Crystal record: TiNbSe4 (P-4m2)

TiNbSe4 was modelled from HfSnO4 (P-4m2; itself made from HfO2 by substitution) by replacing Sn by Ge, then replacing Hf by Ti, then replacing Ge by Nb, then replacing O by Se.

How was it computed?
VASP relaxed the cell in PBE, with PBE PAW potentials (Ti_sv, Se, Nb_sv), a 520 eV cutoff, Gaussian smearing of 0.1 eV. A copy was also relaxed with the machine-learned potential MACE-MPA-0.

Computing times, on virtual CPUs of a shared server
Method | k-points | One run
PBE (VASP) | 9×9×6 | 4 min on 2 CPUs
MACE-MPA-0 | n/a | under 1 s on 1 CPU
One run is the wall time to compute the 6-atom cell from scratch, at fixed geometry with those k-points, plus any analysis of its bands, orbitals and charges, which differs between methods.

A machine-learned potential finds that this structure, once disturbed, distorts and gains at least 254 meV per atom. The density of states is a broadened average over interpolated bands, and can be 20% or more from the value at the Fermi level itself. The spins were started parallel, and another order may lie lower.

Where are the atoms?
data_TiNbSe4
_symmetry_space_group_name_H-M 'P-4m2'
_symmetry_Int_Tables_number 115
_cell_length_a 4.483
_cell_length_b 4.483
_cell_length_c 6.525
_cell_angle_alpha 90
_cell_angle_beta 90
_cell_angle_gamma 90
loop_
_atom_site_label
_atom_site_fract_x
_atom_site_fract_y
_atom_site_fract_z
Se1 0 0.5 0.2981
Se2 0.5 0 0.203
Nb1 0 0 0
Ti1 0.5 0.5 0.5

What is known of its stability?
At 0 K, MACE-MPA-0 finds it unstable against strain.

What does the calculation predict?
Formation energy (eV/atom): PBE gives −0.584, MACE-MPA-0 gives −0.581
Spin moment per atom (μB): PBE gives 0.17
Volume per atom (Å³): PBE gives 21.86, MACE-MPA-0 gives 21.44
Density of states at E_F (states/eV per atom): PBE gives 0.70

It has no band gap in PBE, and the states at the Fermi level are mainly Ti d and Nb d. In Quantum ESPRESSO, PBE converged to another spin state. Local-orbital PBE in the program CP2K has no result, as it didn't converge within the allowed steps.

What has been measured?
A sample of this composition has been made, with a cell that fits P-3m1 (Hotje et al., 2005).